Relaxed structures: WMnFeGa

Hydrostatic pressure was applied to WMnFeGa. The atoms and the lattice relaxed at each pressure.

WMnFeGa (P4222), at 5 GPa, relaxed in r2SCAN (VASP):
{"group": "P4_222", "cell": {"a": 5.817, "c": 5.804}, "sites": [["Fe", "4n", 0.2501, 0.2501, 0.25], ["Ga", "2b", 0.5, 0.5, 0], ["Ga", "2c", 0, 0.5, 0], ["Mn", "4o", 0.2461, 0.2461, 0.75], ["W", "2a", 0, 0, 0], ["W", "2d", 0, 0.5, 0.5]]}

WMnFeGa (P4222), at 5 GPa, relaxed in PBEsol (VASP):
{"group": "P4_222", "cell": {"a": 5.795, "c": 5.769}, "sites": [["Fe", "4n", 0.2524, 0.2524, 0.25], ["Ga", "2b", 0.5, 0.5, 0], ["Ga", "2c", 0, 0.5, 0], ["Mn", "4o", 0.2474, 0.2474, 0.75], ["W", "2a", 0, 0, 0], ["W", "2d", 0, 0.5, 0.5]]}

WMnFeGa (P4222), at 10 GPa, relaxed in r2SCAN (VASP):
{"group": "P4_222", "cell": {"a": 5.783, "c": 5.77}, "sites": [["Fe", "4n", 0.2507, 0.2507, 0.25], ["Ga", "2b", 0.5, 0.5, 0], ["Ga", "2c", 0, 0.5, 0], ["Mn", "4o", 0.2468, 0.2468, 0.75], ["W", "2a", 0, 0, 0], ["W", "2d", 0, 0.5, 0.5]]}

WMnFeGa (P4222), at 10 GPa, relaxed in PBEsol (VASP):
{"group": "P4_222", "cell": {"a": 5.762, "c": 5.736}, "sites": [["Fe", "4n", 0.253, 0.253, 0.25], ["Ga", "2b", 0.5, 0.5, 0], ["Ga", "2c", 0, 0.5, 0], ["Mn", "4o", 0.248, 0.248, 0.75], ["W", "2a", 0, 0, 0], ["W", "2d", 0, 0.5, 0.5]]}

WMnFeGa (P4222), at 15 GPa, relaxed in r2SCAN (VASP):
{"group": "P4_222", "cell": {"a": 5.751, "c": 5.739}, "sites": [["Fe", "4n", 0.2513, 0.2513, 0.25], ["Ga", "2b", 0.5, 0.5, 0], ["Ga", "2c", 0, 0.5, 0], ["Mn", "4o", 0.2475, 0.2475, 0.75], ["W", "2a", 0, 0, 0], ["W", "2d", 0, 0.5, 0.5]]}

WMnFeGa (P4222), at 15 GPa, relaxed in PBEsol (VASP):
{"group": "P4_222", "cell": {"a": 5.731, "c": 5.705}, "sites": [["Fe", "4n", 0.2534, 0.2534, 0.25], ["Ga", "2b", 0.5, 0.5, 0], ["Ga", "2c", 0, 0.5, 0], ["Mn", "4o", 0.2486, 0.2486, 0.75], ["W", "2a", 0, 0, 0], ["W", "2d", 0, 0.5, 0.5]]}
